Relaxed structures: Li4Mg2SiSn

A uniaxial stress strained Li4Mg2SiSn along [001]. Positive strain is tensile. Indices refer to the conventional cell of the ordered crystal (Cmm2). On the tetragonal axes of the simpler crystal in which Li and Mg aren't told apart, [001] is of the type <001>. The atoms and the rest of the lattice relaxed, so that the only stress is the imposed one.

Li4Mg2SiSn (Cmm2), -1% uniaxial strain along [001], relaxed in PBEsol (VASP):
{"group": "Cmm2", "cell": {"a": 9.219, "b": 9.224, "c": 6.49}, "sites": [["Li", "2b", 0, 0.5, 0.5094], ["Li", "2b", 0, 0.5, 0.9907], ["Li", "4c", 0.25, 0.25, 0.51], ["Li", "4d", 0.2271, 0.5, 0.7313], ["Li", "4e", 0, 0.2653, 0.2705], ["Mg", "2a", 0, 0, 0.5129], ["Mg", "2a", 0, 0, 0.9892], ["Mg", "4c", 0.25, 0.25, 0.986], ["Si", "4e", 0, 0.2521, 0.7464], ["Sn", "4d", 0.244, 0.5, 0.2547]]}

Li4Mg2SiSn (Cmm2), +1% uniaxial strain along [001], relaxed in PBEsol (VASP):
{"group": "Cmm2", "cell": {"a": 9.157, "b": 9.164, "c": 6.621}, "sites": [["Li", "2b", 0, 0.5, 0.0065], ["Li", "2b", 0, 0.5, 0.4943], ["Li", "4c", 0.25, 0.25, 0.4889], ["Li", "4d", 0.2369, 0.5, 0.7302], ["Li", "4e", 0, 0.2758, 0.2692], ["Mg", "2a", 0, 0, 0.0129], ["Mg", "2a", 0, 0, 0.4842], ["Mg", "4c", 0.25, 0.25, 0.0144], ["Si", "4d", 0.2466, 0.5, 0.2533], ["Sn", "4e", 0, 0.2545, 0.7451]]}

Li4Mg2SiSn (Cmm2), +2% uniaxial strain along [001], relaxed in PBEsol (VASP):
{"group": "Cmm2", "cell": {"a": 9.125, "b": 9.139, "c": 6.687}, "sites": [["Li", "2b", 0, 0.5, 0.0053], ["Li", "2b", 0, 0.5, 0.4961], ["Li", "4c", 0.25, 0.25, 0.4884], ["Li", "4d", 0.2379, 0.5, 0.7306], ["Li", "4e", 0, 0.2771, 0.2693], ["Mg", "2a", 0, 0, 0.0139], ["Mg", "2a", 0, 0, 0.4828], ["Mg", "4c", 0.25, 0.25, 0.0145], ["Si", "4d", 0.246, 0.5, 0.253], ["Sn", "4e", 0, 0.2538, 0.7451]]}

Li4Mg2SiSn (Cmm2), +2% uniaxial strain along [001], other dimensions held, relaxed in PBEsol (VASP):
{"group": "Cmm2", "cell": {"a": 9.191, "b": 9.192, "c": 6.687}, "sites": [["Li", "2b", 0, 0.5, 0.5044], ["Li", "2b", 0, 0.5, 0.9944], ["Li", "4c", 0.25, 0.25, 0.5114], ["Li", "4d", 0.2237, 0.5, 0.731], ["Li", "4e", 0, 0.2624, 0.2692], ["Mg", "2a", 0, 0, 0.5166], ["Mg", "2a", 0, 0, 0.9864], ["Mg", "4c", 0.25, 0.25, 0.9856], ["Si", "4e", 0, 0.2532, 0.7473], ["Sn", "4d", 0.2462, 0.5, 0.2546]]}
